Relaxed structures from a DFT study of Ce on Si's site in Si3N4 (P31c)

They can include metastable forms and reference structures, such as a clean host or a free molecule. Learned potentials proposed many of the starting structures, and made any amorphous part.

A periodic cell (CeN48Si35, charge +2), relaxed in DD-RSH-CAM:
84
Lattice="3.8763 -6.7139 5.6197 -7.7525 0 5.6197 -3.8763 -6.7139 -5.6197" pbc="T T T"
N -3.848 -6.742 -3.977
N -2.621 -8.915 -2.557
N -6.335 -6.686 -2.598
N -2.6 -4.591 -2.597
N -5.036 -9.357 -1.284
N -8.794 -6.386 -1.261
N -1.074 -6.342 -1.282
Si -3.62 -8.38 -1.189
N -3.918 -6.682 -1.211
Si -5.544 -6.115 -1.169
Si -2.635 -5.547 -1.17
N -5.609 -4.389 -1.237
N -1.145 -2.635 -1.236
Ce -1.058 -9.893 -0.319
Si -6.181 -9.607 0
Si -7.989 -7.279 -0.001
Si -5.222 -3.279 0.023
Si -2.311 -2.883 0.03
Si -0.375 -6.965 0.091
N -2.675 -8.634 0.198
N -6.35 -6.759 0.204
N -2.701 -4.57 0.23
N -5.554 -9.036 1.529
N -8.786 -7.03 1.542
N -1.137 -10.87 1.624
Si -5.53 -7.304 1.617
N -1.113 -6.949 1.584
N -5.046 -4.087 1.551
N -1.681 -2.319 1.552
Si -1.623 -0.584 1.649
Si 0.305 -11.747 1.695
Si -10.294 -7.871 1.652
Si -2.639 -7.796 1.665
N -3.933 -6.679 1.685
Si -3.59 -4.999 1.661
N -0.07 -4.529 2.434
N -3.868 -11.205 2.484
N -7.734 -4.504 2.523
Si 1.487 -3.91 2.665
Si -4.093 -12.876 2.817
Si -2.299 -10.553 2.826
Si -5.195 -10.172 2.786
Si -7.977 -6.171 2.799
Si -6.179 -3.839 2.814
Si -1.385 -3.46 2.81
Si -0.259 -6.189 2.875
Si -9.047 -3.475 2.883
N -6.542 -11.27 3.038
N -2.64 -8.85 3.002
N 1.333 -6.871 2.997
N -6.354 -6.734 3.014
N -2.651 -4.611 3.046
N -6.544 -2.161 3.047
N 2.132 -4.653 4.057
N -4.889 -9.409 4.335
N -5.584 -4.458 4.347
Si -6.454 -12.313 4.427
Si -3.471 -8.422 4.44
N -1.037 -6.41 4.389
Si 2.217 -6.309 4.391
Si -5.46 -6.176 4.35
N -3.858 -6.738 4.466
Si -2.561 -5.585 4.472
Si -7.416 -1.732 4.48
N -0.001 -8.961 5.342
N -3.877 -2.249 5.312
N -7.074 -8.3 5.386
Si -5.208 -3.296 5.585
Si -5.862 -9.634 5.683
Si -0.234 -7.287 5.659
N -6.647 -11.185 5.793
N -2.594 -8.804 5.849
N -6.345 -6.986 5.765
N 1.427 -6.788 5.826
N -2.684 -4.575 5.846
N -6.482 -2.146 5.852
N -5.078 -4.166 7.072
N -5.375 -9.081 7.198
N -1.036 -7.018 7.182
Si -2.547 -7.848 7.287
Si -5.459 -7.379 7.335
N -3.884 -6.72 7.286
Si -3.577 -5.017 7.257
N -3.869 -6.751 10.076

A periodic cell (CeN48Si35, charge +2), relaxed in r2SCAN:
84
Lattice="3.8763 -6.7139 5.6197 -7.7525 0 5.6197 -3.8763 -6.7139 -5.6197" pbc="T T T"
N -3.849 -6.742 -3.977
N -2.621 -8.913 -2.562
N -6.338 -6.702 -2.586
N -2.615 -4.581 -2.594
N -5.04 -9.365 -1.29
N -8.794 -6.375 -1.262
N -1.076 -6.344 -1.289
Si -3.625 -8.39 -1.193
N -3.919 -6.686 -1.213
Si -5.544 -6.114 -1.165
Si -2.638 -5.548 -1.171
N -5.621 -4.389 -1.24
N -1.141 -2.641 -1.236
Ce -1.038 -9.873 -0.37
Si -6.18 -9.613 -0.003
Si -7.985 -7.272 -0.007
Si -5.226 -3.277 0.018
Si -2.311 -2.89 0.026
Si -0.371 -6.955 0.091
N -2.706 -8.656 0.205
N -6.351 -6.741 0.216
N -2.689 -4.58 0.236
N -5.56 -9.034 1.526
N -8.785 -7.034 1.538
N -5.04 -4.081 1.548
N -1.141 -10.872 1.617
Si -5.53 -7.304 1.623
N -1.113 -6.959 1.586
N -1.687 -2.319 1.55
Si 0.302 -11.746 1.69
Si -10.296 -7.87 1.653
Si -2.638 -7.806 1.664
N -3.931 -6.683 1.689
Si -3.589 -5.001 1.663
Si -1.624 -0.584 1.656
N -0.081 -4.534 2.404
N -3.87 -11.204 2.461
N -7.732 -4.507 2.504
Si 1.476 -3.908 2.653
Si -4.089 -12.877 2.815
Si -2.299 -10.549 2.815
Si -5.201 -10.174 2.779
Si -7.972 -6.177 2.793
Si -6.176 -3.834 2.807
Si -1.396 -3.464 2.803
Si -0.254 -6.195 2.873
Si -9.05 -3.479 2.88
N -2.62 -8.845 3.012
N 1.329 -6.895 3.014
N -6.352 -6.747 3.027
N -6.56 -11.255 3.05
N -2.667 -4.607 3.057
N -6.528 -2.155 3.058
N 2.099 -4.66 4.048
N -4.879 -9.417 4.327
N -5.59 -4.455 4.343
Si -6.457 -12.309 4.433
Si -3.467 -8.422 4.444
N -1.032 -6.403 4.391
Si 2.212 -6.305 4.405
Si -5.454 -6.169 4.357
N -3.855 -6.738 4.473
Si -2.559 -5.586 4.48
Si -7.415 -1.732 4.484
N -0.001 -8.96 5.322
N -3.877 -2.246 5.293
N -7.053 -8.286 5.378
Si -5.212 -3.293 5.578
Si -5.849 -9.635 5.684
Si -0.23 -7.282 5.658
N -6.628 -11.19 5.803
N -6.327 -6.957 5.785
N 1.424 -6.772 5.842
N -2.603 -8.811 5.86
N -2.67 -4.582 5.86
N -6.494 -2.155 5.86
N -5.082 -4.168 7.065
N -5.367 -9.078 7.203
N -1.032 -7.021 7.183
Si -2.542 -7.848 7.294
Si -5.448 -7.376 7.349
N -3.874 -6.717 7.299
Si -3.58 -5.013 7.263
N -3.872 -6.75 10.085
